Tetragonal Ag2ZnI4 from first principles

This crystal was modelled from Ag2ZnCl4 (I-4) by replacing Cl by I.

Method
The geometry is from r2SCAN (our DFT code, 500 eV cutoff) under symmetry constraints. Values from the hybrid HSE06 (our DFT code), PBEsol (our DFT code) and r2SCAN+SOC (our DFT code) follow a separate relaxation.

Computing times, on virtual CPUs of a shared AMD EPYC server
Method | k-points | One run
r2SCAN (our DFT code) | 6×6×6 | 88 s on 1 CPU
PBEsol (our DFT code) | 6×6×6 | 54 s on 1 CPU
MN15-L (VASP) | 6×6×6 | not given
r2SCAN+SOC (our DFT code) | 6×6×6 | 88 s on 2 CPUs
HSE06 (our DFT code) | 3×3×3 | 38 s on 2 CPUs
HISS+SOC (our DFT code) | 3×3×3 | 5 min on 4 CPUs
One run is the wall time to compute the 7-atom cell from scratch, at fixed geometry with those k-points, plus any analysis of its bands, orbitals and charges, which differs between methods. Semilocal runs correct the energies, forces and stresses of HSE06 (our DFT code) and HISS+SOC (our DFT code) for a coarse k-mesh, and a single run's time leaves them out.

The formation energy's elemental references include the I2 molecule. The HSE06 k-mesh is coarse, which can put its gap about 0.05 eV off.

Properties
Property | Method and value
Band gap (eV) | r2SCAN gives 2.53, HSE06 gives 3.16, PBEsol gives 1.93, r2SCAN+SOC gives 2.28
Formation energy (eV/atom) | r2SCAN gives −0.619, HSE06 gives −0.634, PBEsol gives −0.537, r2SCAN+SOC gives −0.606
Volume per atom (Å³) | r2SCAN gives 35.91, HSE06 gives 37.13, PBEsol gives 33.75, r2SCAN+SOC gives 35.93
Mean static permittivity | r2SCAN gives 6.6, PBEsol gives 7.0
Bulk modulus (GPa) | HSE06 gives 13, PBEsol gives 18
Harmonic-mean electron mass (m_e) | r2SCAN gives 0.254, HSE06 gives 0.259, PBEsol gives 0.209, r2SCAN+SOC gives 0.249

In r2SCAN the gap is direct; the valence edge is mainly I p and Ag d. The tight-binding model GFN1-xTB disagrees on the harmonic-mean electron mass, giving 0.424 m_e.

Stability
At 0 K, r2SCAN finds no imaginary vibration at the zone centre.

Structure
{"space_group": "I-4 (No. 82)", "abc_angstrom": [6.31, 6.31, 12.626], "angles": [90, 90, 90], "sites": [["I", "8g", 0.2191, 0.2501, 0.3744], ["Zn", "2b", 0, 0, 0.5], ["Ag", "2a", 0, 0, 0], ["Ag", "2d", 0.5, 0, 0.25]]}

Zn has 4 I at 2.63 Å; Ag has 4 I at 2.85 Å.